Relaxed structures: Pd8Al2Sb

Films of Pd8Al2Sb with (100) faces were cut to different thicknesses. Each has the bulk's composition, and bare surfaces. Indices refer to the conventional cell of the ordered crystal (C2/m). The in-plane lattice was held at the bulk's, and all atoms relaxed.

The (100) surface of Pd8Al2Sb (C2/m), 6.6 Å film, relaxed in r2SCAN:
11
Lattice="6.1865 0 0 0 4.0733 0 0 0 18.4622" pbc="T T F"
Al 0.837 0 6.713
Pd 5.332 2.037 6.839
Pd 3.366 0 7.054
Pd 1.604 2.037 7.914
Pd 5.725 0 8.781
Sb 4.017 2.037 9.231
Pd 2.309 0 9.681
Pd 0.244 2.037 10.548
Pd 4.667 0 11.408
Pd 2.702 2.037 11.623
Al 1.01 0 11.749

The (100) surface of Pd8Al2Sb (C2/m), 6.6 Å film, relaxed in PBEsol:
11
Lattice="6.1607 0 0 0 4.0514 0 0 0 18.4622" pbc="T T F"
Al 0.853 0 6.709
Pd 5.307 2.026 6.861
Pd 3.381 0 7.115
Pd 1.593 2.026 7.941
Pd 5.726 0 8.775
Sb 4 2.026 9.231
Pd 2.275 0 9.687
Pd 0.247 2.026 10.521
Pd 4.619 0 11.348
Pd 2.693 2.026 11.602
Al 0.987 0 11.753

The (100) surface of Pd8Al2Sb (C2/m), 19.8 Å film, relaxed in r2SCAN:
33
Lattice="6.1865 0 0 0 4.0733 0 0 0 31.6608" pbc="T T F"
Pd 5.212 2.037 6.636
Al 0.669 0 6.661
Pd 3.2 0 7.053
Pd 1.374 2.037 7.908
Pd 5.574 0 8.773
Sb 3.846 2.037 8.914
Pd 2.131 0 9.706
Pd 0.245 2.037 10.582
Pd 2.894 2.037 11.439
Pd 4.794 0 11.479
Al 1.042 0 11.942
Al 4.77 2.037 13.084
Pd 2.989 0 13.482
Pd 1.047 2.037 13.506
Pd 5.563 0 14.479
Pd 3.594 2.037 15.353
Sb 1.847 0 15.83
Pd 0.101 2.037 16.308
Pd 4.319 0 17.181
Pd 0.705 0 18.179
Pd 2.648 2.037 18.155
Al 5.111 2.037 18.577
Al 2.653 0 19.719
Pd 5.088 0 20.182
Pd 0.801 2.037 20.222
Pd 3.45 2.037 21.079
Pd 1.564 0 21.955
Sb 6.035 2.037 22.747
Pd 4.308 0 22.887
Pd 2.321 2.037 23.752
Pd 0.495 0 24.608
Al 3.026 0 24.999
Pd 4.67 2.037 25.025

The (100) surface of Pd8Al2Sb (C2/m), 19.8 Å film, relaxed in PBEsol:
33
Lattice="6.1607 0 0 0 4.0514 0 0 0 31.6608" pbc="T T F"
Al 0.672 0 6.729
Pd 5.175 2.026 6.745
Pd 3.191 0 7.176
Pd 1.358 2.026 8.008
Pd 5.554 0 8.832
Sb 3.821 2.026 9.019
Pd 2.076 0 9.793
Pd 0.207 2.026 10.636
Pd 4.702 0 11.458
Pd 2.831 2.026 11.502
Al 0.965 0 12.028
Al 4.77 2.026 13.072
Pd 2.975 0 13.497
Pd 1.059 2.026 13.596
Pd 5.528 0 14.5
Pd 3.597 2.026 15.344
Sb 1.84 0 15.83
Pd 0.082 2.026 16.317
Pd 4.312 0 17.161
Pd 2.62 2.026 18.064
Pd 0.705 0 18.163
Al 5.07 2.026 18.589
Al 2.714 0 19.633
Pd 5.138 0 20.202
Pd 0.848 2.026 20.159
Pd 3.473 2.026 21.024
Pd 1.603 0 21.868
Sb 6.019 2.026 22.642
Pd 4.287 0 22.829
Pd 2.322 2.026 23.652
Pd 0.488 0 24.485
Al 3.008 0 24.932
Pd 4.665 2.026 24.916
